Relaxed structures: Ga3AlAs3Sb

In Ga3AlAs3Sb, one As atom in 12 (site 1 of 3) was replaced by Si or Se. All runs used one cell of 32 atoms, in which the atoms and the lattice relaxed.

Ga3AlAs3Sb (Pmm2), relaxed in r2SCAN (VASP):
{"group": "Pmm2", "cell": {"a": 4.095, "b": 4.1, "c": 11.547}, "sites": [["Al", "1d", 0.5, 0.5, 0.2453], ["As", "1b", 0, 0.5, 0.1257], ["As", "1c", 0.5, 0, 0.365], ["As", "1c", 0.5, 0, 0.8842], ["Ga", "1a", 0, 0, 0.0048], ["Ga", "1a", 0, 0, 0.4863], ["Ga", "1d", 0.5, 0.5, 0.7638], ["Sb", "1b", 0, 0.5, 0.625]]}

Ga3AlAs3Sb (Pmm2), relaxed in PBEsol (GPAW):
{"group": "Pmm2", "cell": {"a": 4.101, "b": 4.107, "c": 11.553}, "sites": [["Al", "1d", 0.5, 0.5, 0.2457], ["As", "1b", 0, 0.5, 0.1259], ["As", "1c", 0.5, 0, 0.3652], ["As", "1c", 0.5, 0, 0.8837], ["Ga", "1a", 0, 0, 0.0048], ["Ga", "1a", 0, 0, 0.4869], ["Ga", "1d", 0.5, 0.5, 0.7629], ["Sb", "1b", 0, 0.5, 0.6248]]}

Si substituting for As (site 1 of 3) in Ga3AlAs3Sb (Pmm2), 1 in 12, relaxed in r2SCAN (VASP):
{"group": "Fmm2", "cell": {"a": 8.088, "b": 16.403, "c": 23.341}, "sites": [["Al", "8b", 0.25, 0.25, 0.0027], ["Al", "8d", 0.246, 0, 0.0024], ["As", "4a", 0, 0, 0.1824], ["As", "4a", 0, 0, 0.4422], ["As", "4a", 0, 0, 0.6823], ["As", "8c", 0, 0.2497, 0.1823], ["As", "8c", 0, 0.2497, 0.4416], ["As", "16e", 0.249, 0.125, 0.562], ["Ga", "8b", 0.25, 0.25, 0.2425], ["Ga", "8c", 0, 0.1212, 0.8857], ["Ga", "8c", 0, 0.1244, 0.3829], ["Ga", "8c", 0, 0.125, 0.1223], ["Ga", "8c", 0, 0.1255, 0.6228], ["Ga", "8d", 0.2499, 0, 0.7431], ["Sb", "16e", 0.2474, 0.1256, 0.8116], ["Si", "4a", 0, 0, 0.942]]}

Si substituting for As (site 1 of 3) in Ga3AlAs3Sb (Pmm2), 1 in 12, relaxed in PBEsol (GPAW):
{"group": "Fmm2", "cell": {"a": 8.105, "b": 16.437, "c": 23.34}, "sites": [["Al", "8b", 0.25, 0.25, 0.0025], ["Al", "8d", 0.2461, 0, 0.0021], ["As", "4a", 0, 0, 0.1827], ["As", "4a", 0, 0, 0.442], ["As", "4a", 0, 0, 0.6826], ["As", "8c", 0, 0.2495, 0.4414], ["As", "8c", 0, 0.2496, 0.1825], ["As", "16e", 0.2489, 0.1249, 0.5618], ["Ga", "8b", 0.25, 0.25, 0.243], ["Ga", "8c", 0, 0.1215, 0.8853], ["Ga", "8c", 0, 0.1244, 0.3823], ["Ga", "8c", 0, 0.1249, 0.1223], ["Ga", "8c", 0, 0.1255, 0.6229], ["Ga", "8d", 0.2498, 0, 0.7438], ["Sb", "16e", 0.2472, 0.1257, 0.8118], ["Si", "4a", 0, 0, 0.942]]}
